Relaxed structures: InGa3N2As2

In InGa3N2As2, one N atom in 8 was replaced by C or O. All runs used one cell of 32 atoms, in which the atoms and the lattice relaxed.

InGa3N2As2 (Cmm2), relaxed in HSEsol:
{"group": "Cmm2", "cell": {"a": 7.211, "b": 7.376, "c": 5.148}, "sites": [["As", "4d", 0.2392, 0.5, 0.2646], ["Ga", "2b", 0, 0.5, 0.9406], ["Ga", "4c", 0.25, 0.25, 0.5506], ["In", "2a", 0, 0, 0.946], ["N", "4e", 0, 0.2653, 0.7415]]}

C substituting for N in InGa3N2As2 (Cmm2), 1 in 8, relaxed in r2SCAN:
32
Lattice="0.0036 7.1073 5.3224 0.0036 -7.1073 5.3224 7.4306 0 -5.3172" pbc="T T T"
As 7.424 -1.865 -3.868
Ga 5.569 -1.775 -2.39
Ga 5.58 1.781 -2.396
N 5.689 -3.554 -1.359
N 1.977 0.011 -1.377
N 5.457 0 -1.368
N 5.677 3.554 -1.359
Ga 7.423 -3.554 -0.316
Ga 3.717 -0.01 -0.332
As 3.73 -5.394 1.448
As 3.73 -1.713 1.448
As 3.721 1.673 1.415
As 0.003 1.833 1.408
As 3.721 5.435 1.415
As 7.428 1.865 1.455
Ga 1.863 -5.327 2.928
Ga 1.863 -1.78 2.928
Ga 5.584 -1.781 2.926
Ga 1.866 1.796 2.917
Ga 5.573 1.775 2.932
Ga 1.866 5.311 2.917
N 1.98 -0.011 3.945
C 1.752 3.554 3.938
N 1.742 -3.554 3.96
N 5.461 0 3.954
In 3.715 -3.554 5.035
In 0.006 0.021 5.013
Ga 3.72 0.01 4.991
Ga 0.021 3.554 4.983
In 3.689 3.554 5.011
As 0.007 -1.833 6.731
In 0.01 -0.021 10.335

C substituting for N in InGa3N2As2 (Cmm2), 1 in 8, relaxed in PBEsol:
32
Lattice="0.0057 6.963 5.3833 0.0057 -6.963 5.3833 7.444 0 -5.3751" pbc="T T T"
As 7.439 -1.851 -3.895
Ga 5.58 -1.741 -2.407
Ga 5.593 1.743 -2.415
N 5.692 -3.482 -1.363
N 1.977 0.012 -1.388
N 5.47 0 -1.377
N 5.689 3.482 -1.368
Ga 3.723 -0.014 -0.372
Ga 7.434 -3.482 -0.341
As 3.733 1.616 1.447
As 0.005 1.795 1.439
As 3.733 5.347 1.447
As 3.738 -5.296 1.481
As 3.738 -1.667 1.481
As 7.445 1.851 1.488
Ga 1.866 -5.215 2.972
Ga 1.866 -1.748 2.972
Ga 5.599 -1.743 2.968
Ga 1.872 1.749 2.954
Ga 5.585 1.741 2.976
Ga 1.872 5.214 2.954
N 1.748 -3.482 4.018
N 1.982 -0.012 3.996
N 5.476 0 4.007
C 1.766 3.482 3.983
Ga 3.729 0.014 5.011
Ga 0.025 3.482 4.989
In 3.727 -3.482 5.085
In 0.005 0.03 5.051
In 3.695 3.482 5.055
As 0.011 -1.795 6.822
In 0.011 -0.03 10.434

C substituting for N in InGa3N2As2 (Cmm2), 1 in 8, relaxed in HSE06:
32
Lattice="0.0037 7.1056 5.3336 0.0037 -7.1056 5.3336 7.4217 0 -5.3283" pbc="T T T"
As 7.415 -1.872 -3.879
Ga 5.563 -1.775 -2.391
Ga 5.574 1.781 -2.398
N 5.676 -3.553 -1.361
N 1.966 0.013 -1.379
N 5.459 0 -1.37
N 5.66 3.553 -1.361
Ga 7.414 -3.553 -0.327
Ga 3.712 -0.009 -0.346
As 3.726 -5.399 1.448
As 3.726 -1.706 1.448
As 3.717 1.665 1.415
As 0.003 1.837 1.408
As 7.418 1.872 1.454
Ga 1.86 -5.326 2.938
Ga 1.86 -1.78 2.938
Ga 5.578 -1.781 2.936
Ga 1.863 1.794 2.927
Ga 5.567 1.775 2.942
Ga 1.863 5.312 2.927
C 1.758 3.553 3.947
N 1.748 -3.553 3.97
N 1.97 -0.013 3.955
N 5.463 0 3.964
In 0.006 0.022 5.033
Ga 3.716 0.009 4.988
Ga 0.019 3.553 4.981
In 3.683 3.553 5.03
In 3.71 -3.553 5.056
As 0.007 -1.837 6.741
As 3.721 -1.665 6.749
In 0.01 -0.022 10.367

C substituting for N in InGa3N2As2 (Cmm2), 1 in 8, relaxed in HSEsol:
32
Lattice="0.0035 7.0369 5.2895 0.0035 -7.0369 5.2895 7.3607 0 -5.2845" pbc="T T T"
As 7.353 -1.852 -3.847
Ga 5.517 -1.758 -2.369
Ga 5.529 1.763 -2.376
N 1.951 0.014 -1.368
N 5.413 0.001 -1.359
N 5.614 3.518 -1.35
N 5.631 -3.518 -1.35
Ga 7.354 -3.518 -0.325
Ga 3.682 -0.009 -0.345
As 3.696 -5.35 1.436
As 3.696 -1.687 1.436
As 3.687 1.649 1.404
As 0.003 1.82 1.397
As 7.356 1.852 1.443
As 3.687 5.388 1.404
Ga 1.844 -5.273 2.914
Ga 1.844 -1.764 2.914
Ga 5.532 -1.763 2.914
Ga 1.848 1.773 2.905
Ga 5.521 1.758 2.921
Ga 1.848 5.264 2.905
N 1.732 -3.518 3.936
N 1.955 -0.014 3.921
N 5.417 -0.001 3.93
C 1.742 3.518 3.916
Ga 3.685 0.009 4.945
Ga 0.015 3.518 4.94
In 3.678 -3.518 5.01
In 0.006 0.021 4.986
In 3.655 3.518 4.987
As 0.007 -1.82 6.687
In 0.01 -0.021 10.276
